Relaxed structures: In5SnSb3Te

In In5SnSb3Te, a fraction x of the Sb atoms was replaced by As. Every composition used one cell of 10 atoms with 3 of these sites, and the atoms and the lattice relaxed.

In5SnSb3Te (P1), relaxed in r2SCAN (VASP):
10
Lattice="6.5928 0.0033 0.0028 3.2989 7.3771 0.0024 3.2959 0.0251 7.3651" pbc="T T T"
In 6.589 0.013 0.022
Sb 8.175 5.215 0.674
In 3.17 3.006 1.506
Sn 1.614 0.788 2.156
In 6.514 5.986 2.862
Sb 4.914 3.756 3.631
In 6.5 1.478 4.26
Sb 8.129 6.704 5.102
In 9.871 4.579 5.799
Te 8.165 2.308 6.563

In5SnSb2AsTe (P1), relaxed in PBEsol (VASP):
10
Lattice="6.4674 0.0088 0.0072 3.2424 7.2318 0.0027 3.2382 0.0255 7.223" pbc="T T T"
In 6.459 0.035 0.023
Sb 8.031 5.091 0.689
In 3.215 2.969 1.568
Sn 1.593 0.795 2.14
In 6.296 5.769 2.834
As 4.821 3.679 3.571
In 6.293 1.544 4.149
Sb 7.981 6.551 4.974
In 9.779 4.471 5.612
Te 8.014 2.295 6.414

In5SnSbAs2Te (P1), relaxed in PBEsol (VASP):
10
Lattice="6.3805 0.0125 0.0094 3.2031 7.1253 -0.0007 3.1972 0.0226 7.1346" pbc="T T T"
Sb 7.921 5.058 0.659
In 3.176 2.939 1.545
Sn 1.568 0.768 2.132
In 6.303 5.717 2.898
As 4.759 3.644 3.556
In 6.114 1.426 4.113
As 7.888 6.446 4.911
In 9.563 4.481 5.526
Te 7.902 2.231 6.307
In 6.498 7.142 7.055

In5SnAs3Te (P1), relaxed in PBEsol (VASP):
10
Lattice="6.2965 0.0104 0.0007 3.1588 7.0537 0.0163 3.1456 0.0426 7.0035" pbc="T T T"
As 7.818 5.003 0.642
In 3.031 2.996 1.497
Sn 1.543 0.749 2.084
In 6.312 5.65 2.755
As 4.696 3.648 3.467
In 6.016 1.423 4.047
As 7.777 6.364 4.859
In 9.519 4.477 5.504
Te 7.793 2.249 6.218
In 6.313 6.996 6.977
